Relaxed structures: Pb2HfZrO6

In Pb2HfZrO6, every Zr atom was replaced by Ti, Nb, Sn or Ta. Each began in the structure of Pb2HfZrO6, and the atoms and the lattice relaxed within its symmetry.

Pb2HfNbO6 (P4/mmm), unstable to distortion according to a learned potential, relaxed in LDA (VASP):
{"group": "P4/mmm", "cell": {"a": 4.043, "c": 8.1}, "sites": [["Hf", "1c", 0.5, 0.5, 0], ["Nb", "1d", 0.5, 0.5, 0.5], ["O", "2e", 0, 0.5, 0.5], ["O", "2f", 0, 0.5, 0], ["O", "2h", 0.5, 0.5, 0.2539], ["Pb", "2g", 0, 0, 0.2475]]}

Pb2HfSnO6 (P4/mmm), unstable to distortion according to a learned potential, relaxed in LDA (VASP):
{"group": "P4/mmm", "cell": {"a": 4.072, "c": 8.071}, "sites": [["Hf", "1c", 0.5, 0.5, 0], ["O", "2e", 0, 0.5, 0.5], ["O", "2f", 0, 0.5, 0], ["O", "2h", 0.5, 0.5, 0.2515], ["Pb", "2g", 0, 0, 0.2521], ["Sn", "1d", 0.5, 0.5, 0.5]]}

Pb2HfTaO6 (P4/mmm), unstable to distortion according to a learned potential, relaxed in LDA (VASP):
{"group": "P4/mmm", "cell": {"a": 4.049, "c": 8.097}, "sites": [["Hf", "1c", 0.5, 0.5, 0], ["O", "2e", 0, 0.5, 0.5], ["O", "2f", 0, 0.5, 0], ["O", "2h", 0.5, 0.5, 0.2552], ["Pb", "2g", 0, 0, 0.2446], ["Ta", "1d", 0.5, 0.5, 0.5]]}

Pb2HfTiO6 (P4/mmm), held on the lattice of Pb2HfZrO6, relaxed in LDA (VASP):
{"group": "P4/mmm", "cell": {"a": 4.095, "c": 8.193}, "sites": [["Hf", "1c", 0.5, 0.5, 0], ["O", "2e", 0, 0.5, 0.5], ["O", "2f", 0, 0.5, 0], ["O", "2h", 0.5, 0.5, 0.2615], ["Pb", "2g", 0, 0, 0.2644], ["Ti", "1d", 0.5, 0.5, 0.5]]}
